Relaxed structures: SrCaY4S8

One point defect at a time was put into SrCaY4S8: S vacancy (next to 1 Sr and 3 Y); Y vacancy (4-fold site); S interstitial. The perfect cell has 28 atoms. Its lattice was held, and the atoms relaxed.

SrCaY4S8 (R3m), relaxed in HSE06:
{"group": "R3m", "cell": {"a": 8.122, "c": 20.274}, "sites": [["Ca", "3a", 0, 0, 0.6241], ["S", "3a", 0, 0, 0.2444], ["S", "3a", 0, 0, 0.761], ["S", "9b", 0.0117, 0.5058, 0.7593], ["S", "9b", 0.1766, 0.3532, 0.574], ["Sr", "3a", 0, 0, 0], ["Y", "3a", 0, 0, 0.3785], ["Y", "9b", 0.0067, 0.5033, 0.502]]}

A neutral S vacancy (next to 1 Sr and 3 Y) in SrCaY4S8 (R3m), 28-atom cell, relaxed in HSE06:
27
Lattice="4.0608 -7.0335 0 4.0608 7.0335 0 -4.0608 -2.3445 13.5159" pbc="T T T"
Y 4.069 -2.349 0.914
S 4.085 -4.781 1.872
S 1.969 -1.137 1.884
S 6.183 -1.148 1.872
S 4.063 2.343 1.925
Y 6.067 1.186 3.415
Y 0.01 -2.399 3.455
Y 2.083 1.19 3.455
S 1.937 -3.605 4.88
S 4.09 0.125 4.88
S 2.205 3.416 4.94
S -0.007 0.004 4.997
Ca 4.087 -2.359 5.896
Sr 0.096 -4.744 6.808
Y -0.139 0.08 7.733
S -0.019 -2.393 8.61
S 2.063 1.213 8.61
S 4.038 -2.331 8.661
Y 1.979 3.546 10.131
Y 2.043 -3.473 10.162
Y 4.029 -0.033 10.162
S -2.155 -1.212 11.581
S 2.145 -1.238 11.631
S -0.028 2.472 11.581
S -0.012 -4.682 11.692
Ca -0.011 0.006 12.662
Sr -4.04 -2.356 13.499

A neutral S vacancy (next to 1 Sr and 3 Y) in SrCaY4S8 (R3m), 28-atom cell, relaxed in PBEsol:
27
Lattice="4.0164 -6.9567 0 4.0164 6.9567 0 -4.0164 -2.3189 13.4249" pbc="T T T"
Y 4.034 -2.329 0.887
S 4.054 -4.736 1.856
S 1.957 -1.13 1.873
S 6.128 -1.143 1.856
S 4.026 2.313 1.916
Y 1.999 -5.792 3.389
Y 0.02 -2.374 3.435
Y 2.066 1.17 3.435
S 1.93 -3.575 4.854
S 4.061 0.116 4.854
S 2.183 3.377 4.915
S 0.003 -0.002 4.962
Ca 4.045 -2.335 5.877
Sr 0.094 -4.692 6.766
Y -0.164 0.095 7.662
S -0.025 -2.354 8.544
S 2.026 1.199 8.544
S 3.981 -2.299 8.605
Y 2.004 -3.427 10.098
Y 3.97 -0.022 10.098
Y 1.953 3.51 10.051
S -2.129 -1.186 11.494
S -0.038 2.437 11.494
S -0.025 -4.624 11.606
S 2.11 -1.218 11.563
Ca -0.019 0.011 12.6
Sr -3.987 -2.336 13.405

A neutral S vacancy (next to 1 Sr and 3 Y) in SrCaY4S8 (R3m), 28-atom cell, relaxed in r2SCAN:
27
Lattice="4.0616 -7.0349 0 4.0616 7.0349 0 -4.0616 -2.3449 13.5455" pbc="T T T"
Y 4.072 -2.351 0.906
S 4.09 -4.782 1.873
S 6.186 -1.151 1.873
S 1.973 -1.139 1.886
S 4.066 2.343 1.928
Y 2.011 -5.851 3.42
Y 0.013 -2.399 3.463
Y 2.084 1.188 3.463
S 1.945 -3.606 4.894
S 4.095 0.118 4.894
S -0.004 0.003 5.004
S 2.203 3.418 4.955
Ca 4.088 -2.36 5.918
Sr 0.098 -4.746 6.825
Y -0.139 0.08 7.739
S -0.021 -2.393 8.624
S 2.062 1.215 8.624
S 4.034 -2.329 8.678
Y 1.978 3.548 10.15
Y 2.037 -3.471 10.188
Y 4.024 -0.028 10.188
S -2.151 -1.207 11.607
S -0.031 2.466 11.607
S -0.016 -4.681 11.714
S 2.137 -1.234 11.664
Ca -0.014 0.008 12.702
Sr -4.039 -2.358 13.528

A neutral S vacancy (next to 1 Sr and 3 Y) in SrCaY4S8 (R3m), 28-atom cell, relaxed in r2SCAN+rVV10:
27
Lattice="4.0473 -7.0101 0 4.0473 7.0101 0 -4.0473 -2.3367 13.5073" pbc="T T T"
Y 4.059 -2.343 0.897
S 4.076 -4.767 1.865
S 1.965 -1.135 1.881
S 6.167 -1.147 1.865
S 4.05 2.335 1.923
Y 2.006 -5.831 3.409
Y 0.012 -2.387 3.456
Y 2.073 1.183 3.456
S 1.942 -3.591 4.882
S 4.081 0.114 4.882
S 2.193 3.407 4.947
S -0.006 0.003 4.997
Ca 4.073 -2.352 5.907
Sr 0.099 -4.73 6.806
Y -0.159 0.092 7.725
S -0.02 -2.382 8.594
S 2.053 1.208 8.594
S 4.022 -2.322 8.65
Y 1.974 3.533 10.119
Y 2.029 -3.462 10.154
Y 4.013 -0.026 10.154
S -2.138 -1.2 11.574
S 2.129 -1.229 11.63
S -0.029 2.452 11.574
S -0.015 -4.665 11.678
Ca -0.012 0.007 12.675
Sr -4.022 -2.351 13.487

A neutral Y vacancy (4-fold site) in SrCaY4S8 (R3m), 28-atom cell, spin-polarized, relaxed in HSE06 (doubtful: the cells may differ in a second way, such as a distortion that only some of them made, so their differences needn't come from the stated change):
27
Lattice="4.0608 -7.0335 0 4.0608 7.0335 0 -4.0608 -2.3445 13.5159" pbc="T T T"
Sr 6.185 0.027 0.005
Y 4.128 -3.587 0.634
S 1.98 -2.319 1.561
S 6.288 -2.338 1.675
S 4.124 -5.903 1.788
S 4.318 1.302 1.836
Y 2.209 0.013 3.17
Y 4.275 3.578 3.431
Y 6.322 0.082 3.56
S 0.264 -1.11 4.671
S 4.203 -1.01 4.787
S 2.304 2.27 4.76
S 2.109 -4.678 4.979
Ca 4.338 -3.446 5.965
Sr 4.17 1.198 6.663
S -0.54 -2.005 8.493
S 2.566 3.16 8.596
S 3.97 -0.801 8.889
S 2.198 -4.473 8.952
Y 1.833 -2.056 9.998
Y 0.092 -5.582 10.432
Y -2.291 -2.095 10.597
S 3.698 -3.581 11.298
S -0.057 -3.265 11.808
S 2.198 0.146 11.882
S -2.303 0.181 12.08
Ca 0.042 1.244 13.279

A neutral Y vacancy (4-fold site) in SrCaY4S8 (R3m), 28-atom cell, spin-polarized, relaxed in PBEsol (doubtful: the cells may differ in a second way, such as a distortion that only some of them made, so their differences needn't come from the stated change):
27
Lattice="4.0164 -6.9567 0 4.0164 6.9567 0 -4.0164 -2.3189 13.4249" pbc="T T T"
Y 4.221 -3.057 0.664
S 1.923 -2.079 1.487
S 6.383 -2.035 1.679
S 4.367 1.45 1.79
S 4.128 -5.415 1.907
Y 2.232 0.235 3.122
Y 4.337 3.708 3.449
Y 6.31 0.256 3.527
S 0.349 -0.896 4.652
S 4.197 -0.913 4.671
S 2.348 2.444 4.743
S 2.151 -4.476 5.016
Ca 4.381 -3.228 6.121
Sr 4.128 1.176 6.647
S -0.562 -2.361 8.399
S 2.315 2.841 8.611
S 3.961 -1.165 8.73
S 1.894 -4.881 8.815
Y 1.862 -2.476 9.866
Y -0.159 -5.843 10.336
Y -2.193 -2.219 10.591
S 1.653 -0.106 11.321
S -0.243 3.354 11.392
S -0.011 -3.55 11.835
S 1.467 -6.952 12.144
Ca -0.001 1.199 13.153
Sr 2.418 -1.997 13.364

A neutral Y vacancy (4-fold site) in SrCaY4S8 (R3m), 28-atom cell, spin-polarized, relaxed in r2SCAN (doubtful: the cells may differ in a second way, such as a distortion that only some of them made, so their differences needn't come from the stated change):
27
Lattice="4.0616 -7.0349 0 4.0616 7.0349 0 -4.0616 -2.3449 13.5455" pbc="T T T"
Sr 6.215 0.071 0.005
Y 4.135 -3.489 0.611
S 1.963 -2.268 1.549
S 6.292 -2.296 1.681
S 4.121 -5.813 1.8
S 4.313 1.349 1.83
Y 2.202 0.072 3.178
Y 4.269 3.626 3.453
Y 6.322 0.138 3.569
S 0.261 -1.057 4.691
S 4.203 -0.989 4.782
S 2.294 2.326 4.79
S 2.116 -4.623 5.001
Ca 4.339 -3.391 6.072
Sr 4.175 1.206 6.68
S -0.532 -2.087 8.51
S 2.53 3.092 8.629
S 2.179 -4.555 8.903
S 3.997 -0.902 8.868
Y 1.863 -2.143 10.003
Y 0.079 -5.673 10.427
Y -2.258 -2.155 10.653
S 3.728 -3.607 11.376
S 2.136 0.115 11.828
S -0.031 -3.373 11.864
S -2.309 0.137 12.105
Ca 0.033 1.232 13.315

A neutral Y vacancy (4-fold site) in SrCaY4S8 (R3m), 28-atom cell, spin-polarized, relaxed in r2SCAN+rVV10 (doubtful: the cells may differ in a second way, such as a distortion that only some of them made, so their differences needn't come from the stated change):
27
Lattice="4.0473 -7.0101 0 4.0473 7.0101 0 -4.0473 -2.3367 13.5073" pbc="T T T"
Y 4.132 -3.4 0.611
S 1.939 -2.216 1.526
S 6.283 -2.249 1.686
S 4.106 -5.731 1.806
S 4.307 1.373 1.817
Y 2.195 0.113 3.169
Y 4.264 3.647 3.457
Y 6.306 0.17 3.563
S 0.269 -1.016 4.7
S 4.188 -0.975 4.756
S 2.283 2.36 4.785
S 2.118 -4.572 5.006
Ca 4.33 -3.341 6.129
Sr 4.156 1.204 6.66
S -0.54 -2.138 8.47
S 2.493 3.024 8.618
S 4.002 -0.965 8.811
S 2.18 -4.597 8.854
Y 1.858 -2.181 9.953
Y 0.072 -5.709 10.383
Y -2.238 -2.191 10.641
S 3.714 -3.625 11.35
S 2.064 0.089 11.713
S -0.018 -3.422 11.852
S -2.326 0.097 12.09
Ca 0.022 1.215 13.277
Sr 2.184 -2.231 13.501

A neutral S interstitial in SrCaY4S8 (R3m), 28-atom cell, relaxed in HSE06:
29
Lattice="4.0608 -7.0335 0 4.0608 7.0335 0 -4.0608 -2.3445 13.5159" pbc="T T T"
Y 4.271 -2.378 0.79
S 2.508 -0.394 0.817
S 4.186 -4.795 1.823
S 6.247 -1.049 1.878
S 4.185 2.504 1.914
S 2.362 -1.623 2.539
Y 2.241 1.107 3.265
Y 2.119 -5.691 3.414
Y 3.902 4.656 3.523
S 2.079 3.327 4.844
S 1.896 -3.47 4.912
S 0.073 0.053 4.909
S 4.237 0.229 4.859
Ca 4.102 -2.266 5.836
Sr 4.037 2.374 6.732
Y 0.002 0.026 7.614
S 1.952 -5.804 8.548
S -0.038 -2.399 8.58
S 4.068 -2.344 8.6
S 2.082 1.255 8.581
Y 2.056 -3.488 10.071
Y 4.044 -0.026 10.066
Y 1.977 3.556 10.157
S 2.071 -1.19 11.486
S 0.028 -4.703 11.588
S -2.191 -1.184 11.554
S -0.047 2.501 11.6
Ca -0.034 0.001 12.65
Sr 3.901 -2.248 13.372

A neutral S interstitial in SrCaY4S8 (R3m), 28-atom cell, relaxed in PBEsol:
29
Lattice="4.0164 -6.9567 0 4.0164 6.9567 0 -4.0164 -2.3189 13.4249" pbc="T T T"
Y 4.222 -2.354 0.768
S 2.483 -0.375 0.793
S 4.16 -4.744 1.806
S 6.145 -1.005 1.875
S 4.151 2.493 1.903
S 2.348 -1.63 2.551
Y 2.232 1.073 3.226
Y 2.117 -5.599 3.39
Y 3.831 4.629 3.49
S 4.22 0.238 4.83
S 2.044 3.28 4.809
S 1.883 -3.377 4.864
S 0.088 0.071 4.864
Ca 4.079 -2.222 5.816
Sr 3.998 2.367 6.682
Y 0.005 0.022 7.54
S 1.927 -5.75 8.484
S -0.049 -2.371 8.535
S 4.021 -2.337 8.545
S 2.066 1.235 8.513
Y 2.023 -3.462 10.006
Y 3.999 -0.037 9.994
Y 1.948 3.494 10.097
S 2.036 -1.178 11.403
S 0.019 -4.662 11.504
S -2.168 -1.188 11.49
S -0.061 2.445 11.534
Ca -0.042 -0.027 12.6
Sr 3.843 -2.235 13.287

A neutral S interstitial in SrCaY4S8 (R3m), 28-atom cell, relaxed in r2SCAN:
29
Lattice="4.0616 -7.0349 0 4.0616 7.0349 0 -4.0616 -2.3449 13.5455" pbc="T T T"
Y 4.278 -2.378 0.781
S 2.519 -0.383 0.801
S 4.195 -4.793 1.823
S 6.245 -1.043 1.884
S 4.197 2.516 1.921
S 2.371 -1.615 2.541
Y 2.249 1.112 3.268
Y 2.13 -5.684 3.424
Y 3.907 4.671 3.531
S 1.905 -3.458 4.93
S 0.082 0.063 4.918
S 4.247 0.232 4.873
S 2.078 3.34 4.855
Ca 4.109 -2.258 5.859
Sr 4.036 2.38 6.747
Y -0.003 0.021 7.623
S 1.946 -5.812 8.564
S -0.045 -2.401 8.602
S 4.059 -2.355 8.618
S 2.077 1.249 8.592
Y 2.047 -3.499 10.098
Y 4.035 -0.033 10.084
Y 1.969 3.546 10.18
S 2.06 -1.196 11.516
S 0.019 -4.714 11.61
S -2.191 -1.186 11.572
S -0.054 2.482 11.635
Ca -0.041 -0.016 12.698
Sr 3.902 -2.253 13.403

A neutral S interstitial in SrCaY4S8 (R3m), 28-atom cell, relaxed in r2SCAN+rVV10:
29
Lattice="4.0473 -7.0101 0 4.0473 7.0101 0 -4.0473 -2.3367 13.5073" pbc="T T T"
Y 4.271 -2.373 0.769
S 2.516 -0.377 0.786
S 4.19 -4.778 1.813
S 6.219 -1.03 1.883
S 4.192 2.516 1.915
S 2.373 -1.61 2.533
Y 2.25 1.107 3.254
Y 2.132 -5.654 3.416
Y 3.894 4.664 3.523
S 2.066 3.33 4.838
S 1.902 -3.435 4.923
S 0.094 0.072 4.902
S 4.243 0.233 4.862
Ca 4.1 -2.243 5.852
Sr 4.018 2.376 6.727
Y -0.008 0.02 7.595
S 1.931 -5.796 8.536
S -0.052 -2.394 8.581
S 4.038 -2.355 8.592
S 2.066 1.245 8.564
Y 2.033 -3.494 10.07
Y 4.013 -0.038 10.053
Y 1.957 3.527 10.155
S -2.186 -1.181 11.54
S 2.044 -1.195 11.486
S 0.011 -4.703 11.575
S -0.061 2.461 11.609
Ca -0.046 -0.027 12.677
Sr 3.886 -2.251 13.367
